Relaxed structures: Zr2AgIn

One point defect at a time was put into Zr2AgIn: Ag vacancy; In vacancy; Zr-on-In antisite. The perfect cell has 32 atoms. Its lattice was held, and the atoms relaxed.

Zr2AgIn (I4/mmm), relaxed in r2SCAN:
{"group": "I4/mmm", "cell": {"a": 4.403, "c": 8.609}, "sites": [["Ag", "2a", 0, 0, 0], ["In", "2b", 0, 0, 0.5], ["Zr", "4d", 0, 0.5, 0.25]]}

Zr2AgIn (I4/mmm), relaxed in PBEsol:
{"group": "I4/mmm", "cell": {"a": 4.32, "c": 8.625}, "sites": [["Ag", "2a", 0, 0, 0], ["In", "2b", 0, 0, 0.5], ["Zr", "4d", 0, 0.5, 0.25]]}

Zr2AgIn (I4/mmm), relaxed in r2SCAN+SOC:
{"group": "I4/mmm", "cell": {"a": 4.396, "c": 8.626}, "sites": [["Ag", "2a", 0, 0, 0], ["In", "2b", 0, 0, 0.5], ["Zr", "4d", 0, 0.5, 0.25]]}

A neutral Ag vacancy in Zr2AgIn (I4/mmm), 32-atom cell, relaxed in r2SCAN:
{"group": "I4/mmm", "cell": {"a": 8.806, "c": 17.219}, "sites": [["Ag", "2b", 0, 0, 0.5], ["Ag", "4c", 0, 0.5, 0], ["Ag", "8f", 0.25, 0.25, 0.25], ["In", "4d", 0, 0.5, 0.25], ["In", "4e", 0, 0, 0.2483], ["In", "8h", 0.2469, 0.2469, 0.5], ["Zr", "16n", 0, 0.2492, 0.1223], ["Zr", "16n", 0, 0.2508, 0.3736]]}

A neutral Ag vacancy in Zr2AgIn (I4/mmm), 32-atom cell, relaxed in PBEsol:
{"group": "I4/mmm", "cell": {"a": 8.641, "c": 17.25}, "sites": [["Ag", "2b", 0, 0, 0.5], ["Ag", "4c", 0, 0.5, 0], ["Ag", "8f", 0.25, 0.25, 0.25], ["In", "4d", 0, 0.5, 0.25], ["In", "4e", 0, 0, 0.2489], ["In", "8h", 0.2471, 0.2471, 0.5], ["Zr", "16n", 0, 0.2488, 0.1226], ["Zr", "16n", 0, 0.251, 0.3739]]}

A neutral Ag vacancy in Zr2AgIn (I4/mmm), 32-atom cell, relaxed in r2SCAN+SOC:
{"group": "I4/mmm", "cell": {"a": 8.792, "c": 17.252}, "sites": [["Ag", "2b", 0, 0, 0.5], ["Ag", "4c", 0, 0.5, 0], ["Ag", "8f", 0.25, 0.25, 0.25], ["In", "4d", 0, 0.5, 0.25], ["In", "4e", 0, 0, 0.2484], ["In", "8h", 0.2469, 0.2469, 0.5], ["Zr", "16n", 0, 0.2491, 0.1223], ["Zr", "16n", 0, 0.2509, 0.3737]]}

A neutral In vacancy in Zr2AgIn (I4/mmm), 32-atom cell, relaxed in r2SCAN:
{"group": "I4/mmm", "cell": {"a": 8.806, "c": 17.219}, "sites": [["Ag", "4d", 0, 0.5, 0.25], ["Ag", "4e", 0, 0, 0.2501], ["Ag", "8h", 0.2425, 0.2425, 0], ["In", "2a", 0, 0, 0], ["In", "4c", 0, 0.5, 0], ["In", "8f", 0.25, 0.25, 0.25], ["Zr", "16n", 0, 0.2443, 0.3783], ["Zr", "16n", 0, 0.2557, 0.126]]}

A neutral In vacancy in Zr2AgIn (I4/mmm), 32-atom cell, relaxed in PBEsol:
{"group": "I4/mmm", "cell": {"a": 8.641, "c": 17.25}, "sites": [["Ag", "4d", 0, 0.5, 0.25], ["Ag", "4e", 0, 0, 0.2499], ["Ag", "8h", 0.2432, 0.2432, 0], ["In", "2a", 0, 0, 0], ["In", "4c", 0, 0.5, 0], ["In", "8f", 0.25, 0.25, 0.25], ["Zr", "16n", 0, 0.2437, 0.3785], ["Zr", "16n", 0, 0.2556, 0.1258]]}

A neutral In vacancy in Zr2AgIn (I4/mmm), 32-atom cell, relaxed in r2SCAN+SOC:
{"group": "I4/mmm", "cell": {"a": 8.792, "c": 17.252}, "sites": [["Ag", "4d", 0, 0.5, 0.25], ["Ag", "4e", 0, 0, 0.2504], ["Ag", "8h", 0.2426, 0.2426, 0], ["In", "2a", 0, 0, 0], ["In", "4c", 0, 0.5, 0], ["In", "8f", 0.25, 0.25, 0.25], ["Zr", "16n", 0, 0.2445, 0.3782], ["Zr", "16n", 0, 0.2555, 0.1259]]}

A neutral Zr-on-In antisite in Zr2AgIn (I4/mmm), 32-atom cell, relaxed in r2SCAN:
{"group": "I4/mmm", "cell": {"a": 8.806, "c": 17.219}, "sites": [["Ag", "4d", 0, 0.5, 0.25], ["Ag", "4e", 0, 0, 0.25], ["Ag", "8h", 0.2487, 0.2487, 0], ["In", "2a", 0, 0, 0], ["In", "4c", 0, 0.5, 0], ["In", "8f", 0.25, 0.25, 0.25], ["Zr", "2b", 0, 0, 0.5], ["Zr", "16n", 0, 0.2494, 0.375], ["Zr", "16n", 0, 0.2505, 0.1251]]}

A neutral Zr-on-In antisite in Zr2AgIn (I4/mmm), 32-atom cell, relaxed in PBEsol:
{"group": "I4/mmm", "cell": {"a": 8.641, "c": 17.25}, "sites": [["Ag", "4d", 0, 0.5, 0.25], ["Ag", "4e", 0, 0, 0.2496], ["Ag", "8h", 0.2483, 0.2483, 0], ["In", "2a", 0, 0, 0], ["In", "4c", 0, 0.5, 0], ["In", "8f", 0.25, 0.25, 0.25], ["Zr", "2b", 0, 0, 0.5], ["Zr", "16n", 0, 0.2486, 0.3752], ["Zr", "16n", 0, 0.2507, 0.1248]]}

A neutral Zr-on-In antisite in Zr2AgIn (I4/mmm), 32-atom cell, relaxed in r2SCAN+SOC:
{"group": "I4/mmm", "cell": {"a": 8.792, "c": 17.252}, "sites": [["Ag", "4d", 0, 0.5, 0.25], ["Ag", "4e", 0, 0, 0.2497], ["Ag", "8h", 0.2486, 0.2486, 0], ["In", "2a", 0, 0, 0], ["In", "4c", 0, 0.5, 0], ["In", "8f", 0.25, 0.25, 0.25], ["Zr", "2b", 0, 0, 0.5], ["Zr", "16n", 0, 0.2493, 0.375], ["Zr", "16n", 0, 0.2506, 0.125]]}
